Relaxed structures: DyFe4Si2

Films of DyFe4Si2 with (100) faces were cut to different thicknesses. Each has the bulk's composition, and bare surfaces. The in-plane lattice was held at the bulk's, and all atoms relaxed.

DyFe4Si2 (P42/mnm), spin-polarized, relaxed in PBEsol:
{"group": "P4_2/mnm", "cell": {"a": 6.953, "c": 3.706}, "sites": [["Dy", "2a", 0, 0, 0], ["Fe", "8i", 0.0875, 0.3559, 0.5], ["Si", "4f", 0.2181, 0.7819, 0.5]]}

The (100) surface of DyFe4Si2 (P42/mnm), 3.5 Å film, spin-polarized, relaxed in PBEsol:
7
Lattice="6.9527 0 0 0 3.7063 0 0 0 16.0309" pbc="T T F"
Si 5.271 0 6.507
Fe 0.744 0 7.186
Fe 6.081 1.853 7.348
Dy 3.476 1.853 8.015
Fe 0.872 1.853 8.683
Fe 6.209 0 8.844
Si 1.681 0 9.524

The (100) surface of DyFe4Si2 (P42/mnm), 7.0 Å film, spin-polarized, relaxed in PBEsol:
14
Lattice="6.9527 0 0 0 3.7063 0 0 0 19.5065" pbc="T T F"
Si 5.415 0 6.403
Fe 6.313 1.853 7.26
Fe 0.785 0 7.457
Dy 3.446 1.853 7.776
Fe 5.865 0 8.727
Fe 0.584 1.853 9.143
Si 1.926 0 9.483
Si 5.402 1.853 10.024
Fe 4.061 0 10.364
Fe 2.388 1.853 10.78
Dy 6.922 0 11.731
Fe 4.261 1.853 12.05
Fe 2.837 0 12.246
Si 1.939 1.853 13.104

The (100) surface of DyFe4Si2 (P42/mnm), 10.4 Å film, spin-polarized, relaxed in PBEsol:
21
Lattice="6.9527 0 0 0 3.7063 0 0 0 22.982" pbc="T T F"
Si 5.428 0 6.406
Fe 6.276 1.853 7.324
Fe 0.771 0 7.493
Dy 3.418 1.853 7.714
Fe 5.837 0 8.744
Fe 0.609 1.853 9.164
Si 2.013 0 9.449
Si 5.302 1.853 9.992
Fe 4.032 0 10.465
Fe 2.506 1.853 10.824
Dy 0 0 11.491
Fe 4.446 1.853 12.158
Fe 2.921 0 12.517
Si 1.651 1.853 12.99
Si 4.939 0 13.533
Fe 6.343 1.853 13.818
Fe 1.116 0 14.238
Dy 3.534 1.853 15.268
Fe 6.182 0 15.489
Fe 0.676 1.853 15.658
Si 1.525 0 16.576
